Relaxed structures: Ti2V2GeSi

In Ti2V2GeSi, one V atom in 8 was replaced by Nb, Hf or Ta. All runs used one cell of 24 atoms, in which the atoms and the lattice relaxed.

Ti2V2GeSi (P4mm), relaxed in r2SCAN:
{"group": "P4mm", "cell": {"a": 3.548, "c": 6.987}, "sites": [["Ge", "1a", 0, 0, 0.6224], ["Si", "1b", 0.5, 0.5, 0.0966], ["Ti", "1a", 0, 0, 0.0008], ["Ti", "1b", 0.5, 0.5, 0.7246], ["V", "2c", 0, 0.5, 0.3544]]}

Ti2V2GeSi (P4mm), relaxed in PBEsol:
{"group": "P4mm", "cell": {"a": 3.52, "c": 6.951}, "sites": [["Ge", "1a", 0, 0, 0.6234], ["Si", "1b", 0.5, 0.5, 0.0956], ["Ti", "1a", 0, 0, 0.0005], ["Ti", "1b", 0.5, 0.5, 0.7245], ["V", "2c", 0, 0.5, 0.3546]]}

Ti2V2GeSi (P4mm), relaxed in r2SCAN+SOC:
{"group": "P4mm", "cell": {"a": 3.547, "c": 6.989}, "sites": [["Ge", "1a", 0, 0, 0.6224], ["Si", "1b", 0.5, 0.5, 0.0967], ["Ti", "1a", 0, 0, 0.0007], ["Ti", "1b", 0.5, 0.5, 0.7247], ["V", "2c", 0, 0.5, 0.3544]]}

Ti2V2GeSi (P4mm), relaxed in HSE06:
{"group": "P4mm", "cell": {"a": 3.529, "c": 6.975}, "sites": [["Ge", "1a", 0, 0, 0.6211], ["Si", "1b", 0.5, 0.5, 0.0978], ["Ti", "1a", 0, 0, 0.9987], ["Ti", "1b", 0.5, 0.5, 0.7267], ["V", "2c", 0, 0.5, 0.3544]]}

Nb substituting for V in Ti2V2GeSi (P4mm), 1 in 8, relaxed in r2SCAN:
{"group": "Imm2", "cell": {"a": 7.033, "b": 7.243, "c": 14.049}, "sites": [["Ge", "4d", 0, 0.2434, 0.1872], ["Ge", "4d", 0, 0.2492, 0.688], ["Nb", "2b", 0, 0.5, 0.3213], ["Si", "4c", 0.2431, 0, 0.9531], ["Si", "4c", 0.2493, 0, 0.4526], ["Ti", "4c", 0.2476, 0.5, 0.6374], ["Ti", "4c", 0.2489, 0.5, 0.1378], ["Ti", "4d", 0, 0.2511, 0.4997], ["Ti", "4d", 0, 0.2526, 0.9998], ["V", "2a", 0, 0, 0.3226], ["V", "2a", 0, 0, 0.8214], ["V", "2b", 0, 0.5, 0.822], ["V", "8e", 0.2438, 0.2561, 0.8238]]}

Nb substituting for V in Ti2V2GeSi (P4mm), 1 in 8, relaxed in PBEsol:
{"group": "Imm2", "cell": {"a": 6.859, "b": 7.309, "c": 13.974}, "sites": [["Ge", "4d", 0, 0.2509, 0.6878], ["Ge", "4d", 0, 0.2562, 0.1867], ["Nb", "2a", 0, 0, 0.32], ["Si", "4c", 0.2424, 0.5, 0.9536], ["Si", "4c", 0.2488, 0.5, 0.453], ["Ti", "4c", 0.2476, 0, 0.6376], ["Ti", "4c", 0.2492, 0, 0.1379], ["Ti", "4d", 0, 0.2469, 0.9999], ["Ti", "4d", 0, 0.2485, 0.4998], ["V", "2a", 0, 0, 0.8208], ["V", "2b", 0, 0.5, 0.3211], ["V", "2b", 0, 0.5, 0.82], ["V", "8e", 0.2443, 0.2444, 0.8249]]}

Nb substituting for V in Ti2V2GeSi (P4mm), 1 in 8, relaxed in r2SCAN+SOC:
{"group": "Imm2", "cell": {"a": 7.023, "b": 7.251, "c": 14.051}, "sites": [["Ge", "4d", 0, 0.2508, 0.6881], ["Ge", "4d", 0, 0.2566, 0.1872], ["Nb", "2a", 0, 0, 0.3212], ["Si", "4c", 0.243, 0.5, 0.9531], ["Si", "4c", 0.2493, 0.5, 0.4526], ["Ti", "4c", 0.2476, 0, 0.6373], ["Ti", "4c", 0.2489, 0, 0.1377], ["Ti", "4d", 0, 0.2474, 0.9999], ["Ti", "4d", 0, 0.2489, 0.4997], ["V", "2a", 0, 0, 0.8219], ["V", "2b", 0, 0.5, 0.3225], ["V", "2b", 0, 0.5, 0.8213], ["V", "8e", 0.2438, 0.2439, 0.8239]]}

Nb substituting for V in Ti2V2GeSi (P4mm), 1 in 8, relaxed in HSE06:
{"group": "Imm2", "cell": {"a": 7.007, "b": 7.203, "c": 14.018}, "sites": [["Ge", "4d", 0, 0.2432, 0.188], ["Ge", "4d", 0, 0.2492, 0.6886], ["Nb", "2b", 0, 0.5, 0.3214], ["Si", "4c", 0.2428, 0, 0.9524], ["Si", "4c", 0.2496, 0, 0.4521], ["Ti", "4c", 0.2476, 0.5, 0.6364], ["Ti", "4c", 0.2486, 0.5, 0.1369], ["Ti", "4d", 0, 0.2513, 0.5006], ["Ti", "4d", 0, 0.2525, 0.0009], ["V", "2a", 0, 0, 0.3229], ["V", "2a", 0, 0, 0.8213], ["V", "2b", 0, 0.5, 0.8221], ["V", "8e", 0.2435, 0.2567, 0.8235]]}

Hf substituting for V in Ti2V2GeSi (P4mm), 1 in 8, relaxed in r2SCAN:
{"group": "Imm2", "cell": {"a": 7.082, "b": 7.246, "c": 14.081}, "sites": [["Ge", "4c", 0.2402, 0.5, 0.563], ["Ge", "4c", 0.2488, 0.5, 0.0628], ["Hf", "2a", 0, 0, 0.9273], ["Si", "4d", 0, 0.2501, 0.2969], ["Si", "4d", 0, 0.259, 0.7966], ["Ti", "4c", 0.2475, 0, 0.25], ["Ti", "4c", 0.2496, 0, 0.7506], ["Ti", "4d", 0, 0.247, 0.6125], ["Ti", "4d", 0, 0.2483, 0.1121], ["V", "2a", 0, 0, 0.4267], ["V", "2b", 0, 0.5, 0.4246], ["V", "2b", 0, 0.5, 0.9273], ["V", "8e", 0.2402, 0.2396, 0.4278]]}

Hf substituting for V in Ti2V2GeSi (P4mm), 1 in 8, relaxed in PBEsol:
{"group": "Imm2", "cell": {"a": 7.078, "b": 7.134, "c": 14.012}, "sites": [["Ge", "4c", 0.2402, 0.5, 0.5633], ["Ge", "4c", 0.2485, 0.5, 0.0632], ["Hf", "2a", 0, 0, 0.9279], ["Si", "4d", 0, 0.2506, 0.2964], ["Si", "4d", 0, 0.2596, 0.7962], ["Ti", "4c", 0.247, 0, 0.2497], ["Ti", "4c", 0.249, 0, 0.7504], ["Ti", "4d", 0, 0.2467, 0.6126], ["Ti", "4d", 0, 0.2481, 0.1121], ["V", "2a", 0, 0, 0.4272], ["V", "2b", 0, 0.5, 0.4254], ["V", "2b", 0, 0.5, 0.9281], ["V", "8e", 0.2403, 0.2398, 0.4274]]}

Hf substituting for V in Ti2V2GeSi (P4mm), 1 in 8, relaxed in r2SCAN+SOC:
{"group": "Imm2", "cell": {"a": 7.092, "b": 7.234, "c": 14.081}, "sites": [["Ge", "4c", 0.2403, 0.5, 0.5629], ["Ge", "4c", 0.2488, 0.5, 0.0628], ["Hf", "2a", 0, 0, 0.9274], ["Si", "4d", 0, 0.2501, 0.2969], ["Si", "4d", 0, 0.259, 0.7967], ["Ti", "4c", 0.2475, 0, 0.2499], ["Ti", "4c", 0.2494, 0, 0.7506], ["Ti", "4d", 0, 0.2471, 0.6126], ["Ti", "4d", 0, 0.2482, 0.1121], ["V", "2a", 0, 0, 0.4268], ["V", "2b", 0, 0.5, 0.4248], ["V", "2b", 0, 0.5, 0.9275], ["V", "8e", 0.2402, 0.2397, 0.4277]]}

Hf substituting for V in Ti2V2GeSi (P4mm), 1 in 8, relaxed in HSE06:
{"group": "Imm2", "cell": {"a": 7.068, "b": 7.203, "c": 14.05}, "sites": [["Ge", "4c", 0.2396, 0.5, 0.0625], ["Ge", "4c", 0.2487, 0.5, 0.5622], ["Hf", "2a", 0, 0, 0.4277], ["Si", "4d", 0, 0.2498, 0.7974], ["Si", "4d", 0, 0.2595, 0.2971], ["Ti", "4c", 0.2478, 0, 0.7492], ["Ti", "4c", 0.2495, 0, 0.2497], ["Ti", "4d", 0, 0.247, 0.1134], ["Ti", "4d", 0, 0.248, 0.613], ["V", "2a", 0, 0, 0.9271], ["V", "2b", 0, 0.5, 0.4277], ["V", "2b", 0, 0.5, 0.9245], ["V", "8e", 0.2395, 0.2391, 0.9276]]}

Ta substituting for V in Ti2V2GeSi (P4mm), 1 in 8, relaxed in r2SCAN:
{"group": "Imm2", "cell": {"a": 7.032, "b": 7.25, "c": 14.036}, "sites": [["Ge", "4d", 0, 0.2506, 0.6878], ["Ge", "4d", 0, 0.2563, 0.1875], ["Si", "4c", 0.2431, 0.5, 0.9528], ["Si", "4c", 0.2493, 0.5, 0.4529], ["Ta", "2a", 0, 0, 0.3213], ["Ti", "4c", 0.2479, 0, 0.6374], ["Ti", "4c", 0.2488, 0, 0.1381], ["Ti", "4d", 0, 0.2475, 0.9999], ["Ti", "4d", 0, 0.2483, 0.4993], ["V", "2a", 0, 0, 0.822], ["V", "2b", 0, 0.5, 0.3228], ["V", "2b", 0, 0.5, 0.8209], ["V", "8e", 0.2433, 0.2433, 0.8238]]}

Ta substituting for V in Ti2V2GeSi (P4mm), 1 in 8, relaxed in PBEsol:
{"group": "Imm2", "cell": {"a": 6.842, "b": 7.331, "c": 13.964}, "sites": [["Ge", "4d", 0, 0.244, 0.187], ["Ge", "4d", 0, 0.2494, 0.6875], ["Si", "4c", 0.242, 0, 0.9534], ["Si", "4c", 0.2486, 0, 0.4533], ["Ta", "2b", 0, 0.5, 0.3199], ["Ti", "4c", 0.2479, 0.5, 0.6376], ["Ti", "4c", 0.2491, 0.5, 0.1382], ["Ti", "4d", 0, 0.2524, 0.4994], ["Ti", "4d", 0, 0.2533, 0], ["V", "2a", 0, 0, 0.321], ["V", "2a", 0, 0, 0.8193], ["V", "2b", 0, 0.5, 0.8207], ["V", "8e", 0.2438, 0.2563, 0.8251]]}

Ta substituting for V in Ti2V2GeSi (P4mm), 1 in 8, relaxed in r2SCAN+SOC:
{"group": "Imm2", "cell": {"a": 7.019, "b": 7.261, "c": 14.036}, "sites": [["Ge", "4d", 0, 0.2438, 0.1876], ["Ge", "4d", 0, 0.2494, 0.6878], ["Si", "4c", 0.2431, 0, 0.9527], ["Si", "4c", 0.2493, 0, 0.4529], ["Ta", "2b", 0, 0.5, 0.3212], ["Ti", "4c", 0.248, 0.5, 0.6373], ["Ti", "4c", 0.2488, 0.5, 0.1381], ["Ti", "4d", 0, 0.2518, 0.4993], ["Ti", "4d", 0, 0.2525, 0], ["V", "2a", 0, 0, 0.3227], ["V", "2a", 0, 0, 0.8208], ["V", "2b", 0, 0.5, 0.8219], ["V", "8e", 0.2434, 0.2566, 0.8239]]}

Ta substituting for V in Ti2V2GeSi (P4mm), 1 in 8, relaxed in HSE06:
{"group": "Imm2", "cell": {"a": 7.017, "b": 7.202, "c": 14.008}, "sites": [["Ge", "4d", 0, 0.2433, 0.1882], ["Ge", "4d", 0, 0.2495, 0.6883], ["Si", "4c", 0.2426, 0, 0.9523], ["Si", "4c", 0.2496, 0, 0.4523], ["Ta", "2b", 0, 0.5, 0.3216], ["Ti", "4c", 0.2479, 0.5, 0.6364], ["Ti", "4c", 0.2485, 0.5, 0.1372], ["Ti", "4d", 0, 0.2519, 0.5002], ["Ti", "4d", 0, 0.2525, 0.001], ["V", "2a", 0, 0, 0.3232], ["V", "2a", 0, 0, 0.821], ["V", "2b", 0, 0.5, 0.8222], ["V", "8e", 0.2427, 0.2574, 0.8235]]}
